Triclinic Ag6AlIn3 from first principles

Ag6AlIn3 was derived from Ag3Al2 (P-1) by replacing 75% of the Al by In in an ordered pattern.

How was it computed?
Structure relaxed by PBEsol in our DFT code. Relaxed separately: the hybrid HSE06 (our DFT code), the machine-learned potential PET-MAD-S 1.6 and r2SCAN (our DFT code).

Computing times, on virtual CPUs of a shared AMD EPYC server
Method | k-points | One run
PBEsol (our DFT code) | 7×6×5 | 2.4 min on 1 CPU
SCAN+rVV10 (VASP) | 7×6×5 | not given
r2SCAN (our DFT code) | 7×6×5 | 1.9 min on 2 CPUs
HSE06 (our DFT code) | 7×6×5 | 2 min on 8 CPUs
PET-MAD-S 1.6 | n/a | under 1 s on 1 CPU
One run is the wall time to compute the 10-atom cell from scratch, at fixed geometry with those k-points, plus any analysis of its bands, orbitals and charges, which differs between methods.

PBEsol: This metal's shear constants change too much with the k-mesh or smearing to give. HSE06 tends to make a metal's bands too wide and its moments too large, so a GGA is often nearer to measurement. The density of states is a broadened average over interpolated bands, and can be 20% or more from the value at the Fermi level itself.

What does the calculation predict?
Method | Formation energy (eV/atom) | Volume per atom (Å³) | Bulk modulus (GPa) | Density of states within 0.4 eV of E_F (states/eV per atom)
PBEsol | −0.023 | 18.46 | 69 | 0.28
HSE06 | −0.019 | 19.27 | n/a | 0.24
PET-MAD-S 1.6 | −0.002 | 18.94 | 66 | n/a
r2SCAN | 0.005 | 19.03 | n/a | 0.27

It has no band gap in PBEsol. It has none in HSE06 either.

What is known of its stability?
At 0 K, PBEsol finds no imaginary vibration at the zone centre. Its PBEsol energy of mixing from Ag3Al2 and Ag3In2 in the P-1 structure is +12 meV/atom.

Where are the atoms?
Triclinic, P1 (No. 1), with a = 5.464 Å, b = 5.779 Å, c = 6.462 Å, α = 102.7°, β = 100.1°, γ = 106.5°
In (0.065, 0.945, 0.221), (0.925, 0.048, 0.776), (0.543, 0.265, 0.996)
Al (0.446, 0.737, 0.007)
Ag (0.099, 0.452, 0.211), (0.924, 0.552, 0.786), (0.331, 0.368, 0.612), (0.672, 0.642, 0.389), (0.324, 0.852, 0.614), (0.670, 0.139, 0.387)